Relaxed structures: CuInTe2

In CuInTe2, one Cu atom in 8 was replaced by Si, Ge or Bi. All runs used one cell of 32 atoms, in which the atoms and the lattice relaxed.

Si substituting for Cu in CuInTe2 (I-42d), 1 in 8, relaxed in r2SCAN:
{"group": "I-4", "cell": {"a": 8.901, "c": 25.298}, "sites": [["Cu", "2a", 0, 0, 0], ["Cu", "2b", 0, 0, 0.5], ["Cu", "2c", 0, 0.5, 0.25], ["Cu", "8g", 0.2409, 0.7474, 0.1226], ["In", "4e", 0, 0, 0.2473], ["In", "4f", 0, 0.5, 0.5028], ["In", "8g", 0.2419, 0.2539, 0.1215], ["Si", "2d", 0, 0.5, 0.75], ["Te", "8g", 0.0171, 0.7291, 0.1873], ["Te", "8g", 0.0174, 0.7514, 0.6806], ["Te", "8g", 0.0179, 0.2302, 0.9374], ["Te", "8g", 0.0194, 0.2363, 0.4402]]}

Si substituting for Cu in CuInTe2 (I-42d), 1 in 8, relaxed in PBEsol:
{"group": "I-4", "cell": {"a": 8.822, "c": 25.079}, "sites": [["Cu", "2a", 0, 0, 0], ["Cu", "2b", 0, 0, 0.5], ["Cu", "2c", 0, 0.5, 0.25], ["Cu", "8g", 0.2405, 0.7473, 0.1227], ["In", "4e", 0, 0, 0.2472], ["In", "4f", 0, 0.5, 0.5028], ["In", "8g", 0.2419, 0.2536, 0.1215], ["Si", "2d", 0, 0.5, 0.75], ["Te", "8g", 0.0185, 0.7273, 0.1874], ["Te", "8g", 0.0192, 0.7503, 0.6805], ["Te", "8g", 0.0197, 0.2284, 0.9375], ["Te", "8g", 0.0209, 0.2345, 0.4402]]}

Ge substituting for Cu in CuInTe2 (I-42d), 1 in 8, relaxed in r2SCAN:
{"group": "I-4", "cell": {"a": 8.909, "c": 25.318}, "sites": [["Cu", "2a", 0, 0, 0], ["Cu", "2b", 0, 0, 0.5], ["Cu", "2c", 0, 0.5, 0.25], ["Cu", "8g", 0.2395, 0.7463, 0.1221], ["Ge", "2d", 0, 0.5, 0.75], ["In", "4e", 0, 0, 0.247], ["In", "4f", 0, 0.5, 0.5033], ["In", "8g", 0.2416, 0.254, 0.1215], ["Te", "8g", 0.0172, 0.7287, 0.1872], ["Te", "8g", 0.018, 0.23, 0.9374], ["Te", "8g", 0.0181, 0.7554, 0.6796], ["Te", "8g", 0.0187, 0.2371, 0.4407]]}

Ge substituting for Cu in CuInTe2 (I-42d), 1 in 8, relaxed in PBEsol:
{"group": "I-4", "cell": {"a": 8.833, "c": 25.094}, "sites": [["Cu", "2a", 0, 0, 0], ["Cu", "2b", 0, 0, 0.5], ["Cu", "2c", 0, 0.5, 0.25], ["Cu", "8g", 0.239, 0.746, 0.122], ["Ge", "2d", 0, 0.5, 0.75], ["In", "4e", 0, 0, 0.2469], ["In", "4f", 0, 0.5, 0.5033], ["In", "8g", 0.2418, 0.2536, 0.1215], ["Te", "8g", 0.0186, 0.727, 0.1873], ["Te", "8g", 0.0198, 0.2281, 0.9374], ["Te", "8g", 0.02, 0.2353, 0.4407], ["Te", "8g", 0.0201, 0.7548, 0.6794]]}

Bi substituting for Cu in CuInTe2 (I-42d), 1 in 8, relaxed in r2SCAN:
{"group": "I-4", "cell": {"a": 8.932, "c": 25.628}, "sites": [["Bi", "2d", 0, 0.5, 0.75], ["Cu", "2a", 0, 0, 0], ["Cu", "2b", 0, 0, 0.5], ["Cu", "2c", 0, 0.5, 0.25], ["Cu", "8g", 0.2347, 0.7442, 0.1206], ["In", "4e", 0, 0, 0.2444], ["In", "4f", 0, 0.5, 0.505], ["In", "8g", 0.2379, 0.2566, 0.1196], ["Te", "8g", 0.0162, 0.723, 0.1862], ["Te", "8g", 0.0177, 0.2276, 0.9371], ["Te", "8g", 0.0185, 0.7665, 0.6754], ["Te", "8g", 0.0195, 0.238, 0.4423]]}

Bi substituting for Cu in CuInTe2 (I-42d), 1 in 8, relaxed in PBEsol:
{"group": "I-4", "cell": {"a": 8.863, "c": 25.325}, "sites": [["Bi", "2d", 0, 0.5, 0.75], ["Cu", "2a", 0, 0, 0], ["Cu", "2b", 0, 0, 0.5], ["Cu", "2c", 0, 0.5, 0.25], ["Cu", "8g", 0.2351, 0.7437, 0.1206], ["In", "4e", 0, 0, 0.2431], ["In", "4f", 0, 0.5, 0.5048], ["In", "8g", 0.2387, 0.2556, 0.1198], ["Te", "8g", 0.0179, 0.7209, 0.1861], ["Te", "8g", 0.0199, 0.2259, 0.9371], ["Te", "8g", 0.0202, 0.2356, 0.4421], ["Te", "8g", 0.0207, 0.7687, 0.6757]]}
